Cd4Sn2SeS7 (Pm)

This crystal was derived from Cd2SnSe4 (I-42m) by replacing 87.5% of the Se by S in an ordered pattern.

We optimised the atoms and lattice with plane-wave HSE06 in VASP, keeping the symmetry. For comparison we relaxed it with r2SCAN (VASP) and the machine-learned potential PET-MAD-S 1.6.

Computing times, on virtual CPUs of a shared Intel Xeon server
Method | k-points | One run
HSE06 (VASP) | 3×3×2 | 7.1 min on 16 CPUs
r2SCAN (VASP) | 4×4×3 | 5.2 min on 2 CPUs
MS2 (VASP) | 4×4×3 | 5 min on 2 CPUs
r2SCANh (VASP) | 2×2×2 | 2.8 min on 12 CPUs
PET-MAD-S 1.6 | n/a | under 1 s on 1 CPU
One run is the wall time to compute the 14-atom cell from scratch, at fixed geometry with those k-points, plus any analysis of its bands, orbitals and charges, which differs between methods. Semilocal runs correct the energies, forces and stresses of HSE06 (VASP) for a coarse k-mesh, and a single run's time leaves them out.

The formation energy's elemental references include the S8 molecule. The HSE06 k-mesh is coarse, which can put its gap about 0.05 eV off.

The crystal is monoclinic (Pm). Its primitive cell in fractional coordinates:
a, b, c = 6.818, 6.873, 8.487 Å; α, β, γ = 90°, 90°, 103.97°
S 0.6135 0.3819 0.7407
S 0.1134 0.8842 0.2437
S 0.6401 0.8757 0
S 0.1374 0.3706 0.5
S 0.6135 0.3819 0.2593
S 0.1134 0.8842 0.7563
S 0.6249 0.8552 0.5
Se 0.153 0.3701 0
Cd 0.4993 0.9984 0.7487
Cd 0.9973 0.5021 0.2534
Cd 0.4993 0.9984 0.2513
Cd 0.9973 0.5021 0.7466
Sn 0.0009 0.9973 0
Sn 0.4966 0.4979 0.5

Band gap (eV): HSE06 gives 2.57, r2SCAN gives 1.97
Formation energy (eV/atom): HSE06 gives −0.585, r2SCAN gives −0.634, PET-MAD-S 1.6 gives −0.661
Volume per atom (Å³): HSE06 gives 27.57, r2SCAN gives 27.17, PET-MAD-S 1.6 gives 27.16
Bulk modulus (GPa): PET-MAD-S 1.6 gives 30
Harmonic-mean electron mass (m_e): r2SCAN gives 0.237

In HSE06 the gap is direct in this ordered cell.

At 0 K, PET-MAD-S 1.6 finds no imaginary vibration in a supercell of 56 atoms.